Relaxed structures: Ni9Al2Si

Hydrostatic pressure was applied to Ni9Al2Si. The atoms and the lattice relaxed at each pressure.

Ni9Al2Si (P4/mmm), relaxed in r2SCAN (VASP):
{"group": "P4/mmm", "cell": {"a": 3.504, "c": 10.506}, "sites": [["Al", "2h", 0.5, 0.5, 0.332], ["Ni", "1a", 0, 0, 0], ["Ni", "2e", 0, 0.5, 0.5], ["Ni", "2g", 0, 0, 0.3298], ["Ni", "4i", 0, 0.5, 0.1606], ["Si", "1c", 0.5, 0.5, 0]]}

Ni9Al2Si (P4/mmm), relaxed in PBEsol (VASP):
{"group": "P4/mmm", "cell": {"a": 3.5, "c": 10.493}, "sites": [["Al", "2h", 0.5, 0.5, 0.3319], ["Ni", "1a", 0, 0, 0], ["Ni", "2e", 0, 0.5, 0.5], ["Ni", "2g", 0, 0, 0.3299], ["Ni", "4i", 0, 0.5, 0.1606], ["Si", "1c", 0.5, 0.5, 0]]}

Ni9Al2Si (P4/mmm), relaxed in TM (VASP):
{"group": "P4/mmm", "cell": {"a": 3.496, "c": 10.49}, "sites": [["Al", "2h", 0.5, 0.5, 0.3319], ["Ni", "1a", 0, 0, 0], ["Ni", "2e", 0, 0.5, 0.5], ["Ni", "2g", 0, 0, 0.3301], ["Ni", "4i", 0, 0.5, 0.1607], ["Si", "1c", 0.5, 0.5, 0]]}

Ni9Al2Si (P4/mmm), at 1.5 GPa, relaxed in r2SCAN (VASP):
{"group": "P4/mmm", "cell": {"a": 3.496, "c": 10.482}, "sites": [["Al", "2h", 0.5, 0.5, 0.332], ["Ni", "1a", 0, 0, 0], ["Ni", "2e", 0, 0.5, 0.5], ["Ni", "2g", 0, 0, 0.3298], ["Ni", "4i", 0, 0.5, 0.1607], ["Si", "1c", 0.5, 0.5, 0]]}

Ni9Al2Si (P4/mmm), at 1.5 GPa, relaxed in PBEsol (VASP):
{"group": "P4/mmm", "cell": {"a": 3.492, "c": 10.469}, "sites": [["Al", "2h", 0.5, 0.5, 0.3319], ["Ni", "1a", 0, 0, 0], ["Ni", "2e", 0, 0.5, 0.5], ["Ni", "2g", 0, 0, 0.3299], ["Ni", "4i", 0, 0.5, 0.1607], ["Si", "1c", 0.5, 0.5, 0]]}

Ni9Al2Si (P4/mmm), at 1.5 GPa, relaxed in TM (VASP):
{"group": "P4/mmm", "cell": {"a": 3.488, "c": 10.463}, "sites": [["Al", "2h", 0.5, 0.5, 0.3321], ["Ni", "1a", 0, 0, 0], ["Ni", "2e", 0, 0.5, 0.5], ["Ni", "2g", 0, 0, 0.3299], ["Ni", "4i", 0, 0.5, 0.161], ["Si", "1c", 0.5, 0.5, 0]]}

Ni9Al2Si (P4/mmm), at 3 GPa, relaxed in r2SCAN (VASP):
{"group": "P4/mmm", "cell": {"a": 3.489, "c": 10.459}, "sites": [["Al", "2h", 0.5, 0.5, 0.332], ["Ni", "1a", 0, 0, 0], ["Ni", "2e", 0, 0.5, 0.5], ["Ni", "2g", 0, 0, 0.3299], ["Ni", "4i", 0, 0.5, 0.1608], ["Si", "1c", 0.5, 0.5, 0]]}

Ni9Al2Si (P4/mmm), at 3 GPa, relaxed in PBEsol (VASP):
{"group": "P4/mmm", "cell": {"a": 3.484, "c": 10.446}, "sites": [["Al", "2h", 0.5, 0.5, 0.332], ["Ni", "1a", 0, 0, 0], ["Ni", "2e", 0, 0.5, 0.5], ["Ni", "2g", 0, 0, 0.33], ["Ni", "4i", 0, 0.5, 0.1608], ["Si", "1c", 0.5, 0.5, 0]]}

Ni9Al2Si (P4/mmm), at 3 GPa, relaxed in TM (VASP):
{"group": "P4/mmm", "cell": {"a": 3.48, "c": 10.446}, "sites": [["Al", "2h", 0.5, 0.5, 0.3322], ["Ni", "1a", 0, 0, 0], ["Ni", "2e", 0, 0.5, 0.5], ["Ni", "2g", 0, 0, 0.33], ["Ni", "4i", 0, 0.5, 0.1615], ["Si", "1c", 0.5, 0.5, 0]]}

Ni9Al2Si (P4/mmm), at 4.5 GPa, relaxed in r2SCAN (VASP):
{"group": "P4/mmm", "cell": {"a": 3.481, "c": 10.436}, "sites": [["Al", "2h", 0.5, 0.5, 0.3321], ["Ni", "1a", 0, 0, 0], ["Ni", "2e", 0, 0.5, 0.5], ["Ni", "2g", 0, 0, 0.33], ["Ni", "4i", 0, 0.5, 0.1609], ["Si", "1c", 0.5, 0.5, 0]]}

Ni9Al2Si (P4/mmm), at 4.5 GPa, relaxed in PBEsol (VASP):
{"group": "P4/mmm", "cell": {"a": 3.476, "c": 10.423}, "sites": [["Al", "2h", 0.5, 0.5, 0.332], ["Ni", "1a", 0, 0, 0], ["Ni", "2e", 0, 0.5, 0.5], ["Ni", "2g", 0, 0, 0.3301], ["Ni", "4i", 0, 0.5, 0.1609], ["Si", "1c", 0.5, 0.5, 0]]}

Ni9Al2Si (P4/mmm), at 6 GPa, relaxed in r2SCAN (VASP):
{"group": "P4/mmm", "cell": {"a": 3.474, "c": 10.414}, "sites": [["Al", "2h", 0.5, 0.5, 0.3321], ["Ni", "1a", 0, 0, 0], ["Ni", "2e", 0, 0.5, 0.5], ["Ni", "2g", 0, 0, 0.33], ["Ni", "4i", 0, 0.5, 0.161], ["Si", "1c", 0.5, 0.5, 0]]}

Ni9Al2Si (P4/mmm), at 6 GPa, relaxed in PBEsol (VASP):
{"group": "P4/mmm", "cell": {"a": 3.469, "c": 10.401}, "sites": [["Al", "2h", 0.5, 0.5, 0.332], ["Ni", "1a", 0, 0, 0], ["Ni", "2e", 0, 0.5, 0.5], ["Ni", "2g", 0, 0, 0.3301], ["Ni", "4i", 0, 0.5, 0.161], ["Si", "1c", 0.5, 0.5, 0]]}

Ni9Al2Si (P4/mmm), at 6 GPa, relaxed in TM (VASP):
{"group": "P4/mmm", "cell": {"a": 3.464, "c": 10.405}, "sites": [["Al", "2h", 0.5, 0.5, 0.3321], ["Ni", "1a", 0, 0, 0], ["Ni", "2e", 0, 0.5, 0.5], ["Ni", "2g", 0, 0, 0.3301], ["Ni", "4i", 0, 0.5, 0.1613], ["Si", "1c", 0.5, 0.5, 0]]}
